Relaxed structures: PtNb2Te6

In PtNb2Te6, every Te atom was replaced by S or Se. Each began in the structure of PtNb2Te6, and the atoms and the lattice relaxed within its symmetry.

PtNb2S6 (C2/m), relaxed in r2SCAN+D3(BJ) (VASP):
{"group": "C2/m", "cell": {"a": 12.777, "b": 3.435, "c": 8.28, "beta": 105.27}, "sites": [["Nb", "4i", 0.1806, 0.5, 0.3511], ["Pt", "2a", 0, 0, 0], ["S", "4i", 0.0337, 0, 0.2986], ["S", "4i", 0.1335, 0.5, 0.034], ["S", "4i", 0.1827, 0.5, 0.6484]]}

PtNb2S6 (C2/m), relaxed in rev-vdW-DF2 (VASP):
{"group": "C2/m", "cell": {"a": 12.708, "b": 3.424, "c": 8.245, "beta": 104.6}, "sites": [["Nb", "4i", 0.1813, 0.5, 0.3527], ["Pt", "2a", 0, 0, 0], ["S", "4i", 0.0327, 0, 0.3012], ["S", "4i", 0.1359, 0.5, 0.0344], ["S", "4i", 0.1807, 0.5, 0.6512]]}

PtNb2Se6 (C2/m), relaxed in r2SCAN+D3(BJ) (VASP):
{"group": "C2/m", "cell": {"a": 13.404, "b": 3.552, "c": 8.622, "beta": 105.31}, "sites": [["Nb", "4i", 0.1833, 0.5, 0.3574], ["Pt", "2a", 0, 0, 0], ["Se", "4i", 0.0335, 0, 0.302], ["Se", "4i", 0.1362, 0.5, 0.0369], ["Se", "4i", 0.1795, 0.5, 0.6541]]}

PtNb2Se6 (C2/m), relaxed in rev-vdW-DF2 (VASP):
{"group": "C2/m", "cell": {"a": 13.32, "b": 3.535, "c": 8.596, "beta": 104.31}, "sites": [["Nb", "4i", 0.1852, 0.5, 0.3602], ["Pt", "2a", 0, 0, 0], ["Se", "4i", 0.0332, 0, 0.3046], ["Se", "4i", 0.1396, 0.5, 0.0391], ["Se", "4i", 0.176, 0.5, 0.6573]]}
